Orthorhombic Zn2Hg2SSe2Te from first principles

This crystal was built from Hg4SSe2Te (Pmm2; itself made from Hg2SSe by substitution) by replacing 50% of the Hg by Zn in an ordered pattern.

Method
The geometry is from r2SCAN (our DFT code, 500 eV cutoff) under symmetry constraints. Values from the hybrid HSE06 (our DFT code) and PBEsol (our DFT code) follow a separate relaxation.

Computing times, on virtual CPUs of a shared AMD EPYC server
Method | k-points | One run
r2SCAN (our DFT code) | 6×3×4 | 56 s on 1 CPU
r2SCAN (GPAW) | 6×3×4 | not given
PBEsol (our DFT code) | 6×3×4 | 35 s on 1 CPU
TASK (VASP) | 6×3×4 | not given
r2SCAN+D3(BJ)-ATM (our DFT code) | 6×3×4 | 35 s on 1 CPU
PBE0 (VASP) | 3×2×2 | not given
HSE06 (our DFT code) | 4×2×3 | 68 s on 1 CPU
One run is the wall time to compute the 8-atom cell from scratch, at fixed geometry with those k-points, plus any analysis of its bands, orbitals and charges, which differs between methods. Semilocal runs correct the energies, forces and stresses of HSE06 (our DFT code) for a coarse k-mesh, and a single run's time leaves them out.

Spin-orbit coupling is left out of the properties listed below, though the crystal holds Hg and Te. The formation energy's elemental references include the S8 molecule. The HSE06 k-mesh is coarse, which can put its gap about 0.1 eV off.

Properties
Method | Band gap (eV) | Formation energy (eV/atom) | Volume per atom (Å³) | Bulk modulus (GPa)
r2SCAN | 0.30 | −0.486 | 26.39 | n/a
HSE06 | 0.79 | −0.529 | 26.61 | n/a
PBEsol | 0.00 | −0.381 | 25.82 | 56

In r2SCAN the gap is direct; the valence edge is mainly Te p and Se p; the conduction edge is mainly Hg s and Zn s. PBE0 typically makes a semiconductor's gap 0.5 eV too wide. The hybrid PBE0 in the program VASP disagrees on the band gap, giving 1.47 eV.

Stability
At 0 K, r2SCAN finds no imaginary vibration at the zone centre. Its r2SCAN energy of mixing from Hg4SSe2Te and Zn4SSe2Te in the Pmm2 structure is +20 meV/atom.

Structure
The crystal is orthorhombic (Pmm2). Its primitive cell in JSON:
{"lattice_angstrom": [[4.1913, 0.0, 0.0], [0.0, 8.3816, 0.0], [0.0, 0.0, 6.0108]], "species": ["S", "Se", "Se", "Te", "Zn", "Zn", "Hg", "Hg"], "fractional": [[0.5, 0.0, 0.0296], [0.0, 0.7613, 0.4726], [0.0, 0.2387, 0.4726], [0.5, 0.5, 0.0228], [0.0, 0.0, 0.2255], [0.0, 0.5, 0.2815], [0.5, 0.7676, 0.7477], [0.5, 0.2324, 0.7477]]}